Relaxed structures: YScN2

The Sc and Y atoms of YScN2 were arranged in different patterns on the sites that they share. All patterns used one cell of 16 atoms with 8 of these sites, and the atoms and the lattice relaxed.

YScN2 (P2/m), relaxed in PBEsol (VASP):
{"group": "P2/m", "cell": {"a": 3.315, "b": 3.315, "c": 4.675, "beta": 90.01}, "sites": [["N", "1a", 0, 0, 0], ["N", "1h", 0.5, 0.5, 0.5], ["Sc", "1c", 0, 0, 0.5], ["Y", "1e", 0.5, 0.5, 0]]}

YScN2 (Cm), relaxed in PBEsol (VASP):
{"group": "Cm", "cell": {"a": 11.446, "b": 6.614, "c": 5.718, "beta": 109.5}, "sites": [["N", "2a", 0.005, 0.5, 0.0104], ["N", "2a", 0.0053, 0, 0.0107], ["N", "2a", 0.2423, 0, 0.4986], ["N", "2a", 0.2491, 0.5, 0.4839], ["N", "4b", 0.0019, 0.2365, 0.4944], ["N", "4b", 0.2468, 0.249, 0.0038], ["Sc", "2a", 0.1238, 0, 0.7452], ["Sc", "2a", 0.3774, 0.5, 0.2556], ["Sc", "4b", 0.1249, 0.2466, 0.2482], ["Y", "2a", 0.1261, 0.5, 0.7506], ["Y", "2a", 0.3739, 0, 0.25], ["Y", "4b", 0.3749, 0.2526, 0.7511]]}

YScN2 (C2/m), R-3m order, relaxed in PBEsol (VASP):
{"group": "C2/m", "cell": {"a": 5.718, "b": 3.302, "c": 5.717, "beta": 109.48}, "sites": [["N", "4i", 0.2452, 0.5, 0.7355], ["Sc", "2c", 0, 0, 0.5], ["Y", "2b", 0, 0.5, 0]]}
